Relaxed structures: Ga3Nb3N8

In Ga3Nb3N8, one Ga atom in 6 (site 2 of 3) was replaced by Zn, Ge or Sn. All runs used one cell of 28 atoms, in which the atoms and the lattice relaxed.

Zn substituting for Ga (site 2 of 3) in Ga3Nb3N8 (Pm), 1 in 6, spin-polarized, relaxed in PBE (VASP):
28
Lattice="0 6.7113 0 -8.177 0 -0.0097 3.7239 3.3557 7.2972" pbc="T T T"
N -2.622 1.696 0.242
N -2.622 5.016 0.242
Nb -3.132 3.356 1.114
Nb -3.214 6.711 1.053
Ga -6.172 3.356 1.517
Zn -6.229 6.711 1.525
N -7.181 1.737 1.879
N -7.181 4.975 1.879
N -1.633 3.356 2.55
N -1.58 6.711 2.477
N -4.485 3.356 2.554
N -4.418 6.711 2.56
Nb -0.593 1.676 2.907
Nb -0.593 5.036 2.907
Nb -3.892 3.356 4.407
Nb -3.882 6.711 4.412
N -0.023 5.054 4.747
N -0.023 8.368 4.747
N -3.004 5.031 4.92
N -3.004 8.392 4.92
N 2.629 6.711 5.349
N 2.627 3.356 5.351
Ga 1.681 5.036 5.618
Ga 1.681 8.386 5.618
Ga -1.424 5.045 6.123
Ga -1.424 8.377 6.123
N -1.271 3.356 7.119
N -1.36 6.711 7.165

Ge substituting for Ga (site 2 of 3) in Ga3Nb3N8 (Pm), 1 in 6, relaxed in PBE (VASP):
28
Lattice="0 6.6237 0 -8.2214 0 -0.0435 3.7741 3.3118 7.3582" pbc="T T T"
N -2.651 1.647 0.172
N -2.651 4.976 0.172
Nb -3.064 3.312 1.102
Nb -3.05 6.624 1.125
Ga -6.118 3.312 1.522
Ge -6.118 6.624 1.522
N -7.091 1.595 1.899
N -7.091 5.029 1.899
N -4.432 3.312 2.53
N -1.534 3.312 2.497
N -4.515 6.624 2.501
N -1.614 6.624 2.569
Nb -0.543 1.645 2.969
Nb -0.543 4.978 2.969
Nb -3.929 3.312 4.409
Nb -3.93 6.624 4.389
N -0.076 4.954 4.791
N -0.076 8.293 4.791
N -3.037 4.975 4.954
N -3.037 8.273 4.954
N 2.607 3.312 5.325
N 2.611 6.624 5.315
Ga 1.655 4.967 5.614
Ga 1.655 8.281 5.614
Ga -1.468 4.982 6.179
Ga -1.468 8.265 6.179
N -1.408 3.312 7.232
N -1.346 6.624 7.211

Sn substituting for Ga (site 2 of 3) in Ga3Nb3N8 (Pm), 1 in 6, spin-polarized, relaxed in PBE (VASP):
28
Lattice="0 6.7048 0 -8.2792 0 0.026 3.739 3.3524 7.3215" pbc="T T T"
N -2.643 1.696 0.232
N -2.643 5.008 0.232
Nb -3.161 3.352 1.13
Nb -3.073 6.705 1.114
Sn -6.277 6.705 1.542
Ga -6.222 3.352 1.55
N 0.979 1.765 1.927
N 0.979 4.939 1.927
N -1.569 6.705 2.518
N -4.55 3.352 2.576
N -1.69 3.352 2.595
N -4.453 6.705 2.553
Nb -0.643 1.7 2.998
Nb -0.643 5.005 2.998
Nb -3.983 3.352 4.434
Nb -3.974 6.705 4.453
N -0.065 5.034 4.793
N -0.065 8.376 4.793
N -3.075 5.033 4.954
N -3.075 8.377 4.954
N 2.628 3.352 5.342
N 2.61 6.705 5.293
Ga 1.664 5.028 5.632
Ga 1.664 8.382 5.632
Ga -1.474 5.055 6.144
Ga -1.474 8.354 6.144
N -1.352 3.352 7.137
N -1.421 6.705 7.213
